Crystal record: C10H34N4Rb2O22P4 (P-1)

C10H34N4Rb2O22P4 was modelled from C10H34N4Na2O22P4 (P-1) by replacing Na by Rb.

We optimised the atoms and lattice with plane-wave r2SCAN+D3(BJ) in our DFT code, keeping the symmetry. For comparison we relaxed it with the hybrid HSE06+D3 (VASP).

Computing times, on virtual CPUs of a shared AMD EPYC server
Method | k-points | One run
r2SCAN+D3(BJ) (our DFT code) | 3×3×2 | 2.4 min on 2 CPUs
r2SCAN+D3(BJ) (VASP) | 3×3×2 | not given
r2SCAN (Quantum ESPRESSO) | 3×3×2 | not given
TASK (VASP) | 3×3×2 | not given
HSE06+D3 (VASP) | 3×3×2 | not given
DD-r2SCANH (VASP) | 2×2×1 | not given
One run is the wall time to compute the 76-atom cell from scratch, at fixed geometry with those k-points, plus any analysis of its bands, orbitals and charges, which differs between methods. One run of DD-r2SCANH (VASP) leaves out the run for its permittivity. Semilocal runs correct the energies, forces and stresses of HSE06+D3 (VASP) for a coarse k-mesh, and a single run's time leaves them out.

The formation energy's elemental references include diamond-cubic C and orthorhombic P. HSE06+D3 (VASP): In tests on layered crystals, this functional mostly had a layer's own lattice within 1%, but put the layers 2 to 3% too far apart. The HSE06+D3 k-mesh is coarse, which can put its gap about 0.05 eV off.

The crystal is triclinic (P-1). Its primitive cell in extended XYZ format, in Å:
76
Lattice="6.6836 0.0583 -0.0613 0.5536 6.9205 0.1579 1.823 1.9117 15.4692" pbc="T T T"
H 1.841 2.35 2.333
H 7.219 6.54 13.233
H 2.758 1.451 0.13
H 6.302 7.439 15.436
H 2.502 2.973 14.042
H 6.558 5.918 1.523
H 7.09 3.689 15.087
H 1.97 5.201 0.479
H 6.213 3.155 3.282
H 2.848 5.735 12.284
H 4.883 3.275 2.133
H 4.177 5.616 13.432
H 4.31 6.857 2.589
H 4.751 2.033 12.977
H 6.584 5.326 4.998
H 2.476 3.564 10.567
H 1.887 0.86 4.761
H 7.173 8.03 10.804
H 3.236 2.459 8.652
H 5.824 6.431 6.914
H 3.418 2.417 7.096
H 5.642 6.474 8.47
H 5.23 3.02 10.068
H 3.83 5.87 5.498
H 5.117 4.555 9.748
H 3.943 4.336 5.818
H 1.908 4.708 5.662
H 7.152 4.183 9.903
H 1.453 3.703 4.625
H 7.607 5.188 10.941
H 2.368 5.882 2.68
H 6.693 3.008 12.886
H 3.231 4.632 2.914
H 5.829 4.258 12.651
C 1.724 1.642 0.354
C 7.336 7.249 15.212
C 6.22 1.861 0.111
C 2.84 7.029 15.455
C 6.556 2.25 1.376
C 2.505 6.64 14.19
C 5.666 2.613 2.511
C 3.395 6.277 13.055
C 4.948 1.391 3.152
C 4.112 7.499 12.414
N 1.246 2.092 1.514
N 7.814 6.798 14.052
N 2.52 3.378 14.998
N 6.54 5.512 0.568
O 4.239 0.736 2.106
O 4.821 8.155 13.46
O 7.14 1.062 4.755
O 1.92 7.829 10.811
O 7.446 6.476 2.855
O 1.614 2.415 12.711
O 5.965 6.114 4.859
O 3.095 2.777 10.706
O 2.779 2.967 3.568
O 6.281 5.923 11.997
O 4.4 2.705 5.527
O 4.661 6.186 10.038
O 2.923 0.774 4.809
O 6.137 8.117 10.757
O 2.788 2.25 7.821
O 6.272 6.641 7.745
O 5.555 3.718 9.474
O 3.506 5.173 6.091
O 1.091 4.24 5.358
O 7.969 4.651 10.208
O 3.245 5.495 2.458
O 5.815 3.396 13.108
Rb 6.621 2.493 7.185
Rb 2.44 6.398 8.381
P 6.785 7.184 4.007
P 2.275 1.706 11.559
P 3.711 2.055 4.353
P 5.349 6.836 11.213

Method | Band gap (eV) | Formation energy (eV/atom) | Volume per atom (Å³)
r2SCAN+D3(BJ) | 4.68 | −1.001 | 9.39
HSE06+D3 | 5.70 | n/a | 9.44

In r2SCAN+D3(BJ) the gap is direct; the valence edge is mainly O p and C p; the conduction edge is mainly C p and N p. In VASP, r2SCAN+D3(BJ) gives a volume per atom of 9.20 Å³. The hybrid DD-r2SCANH in the program VASP disagrees on the band gap, giving 7.73 eV.

At 0 K, rVV10 in our DFT code finds no imaginary vibration at the zone centre.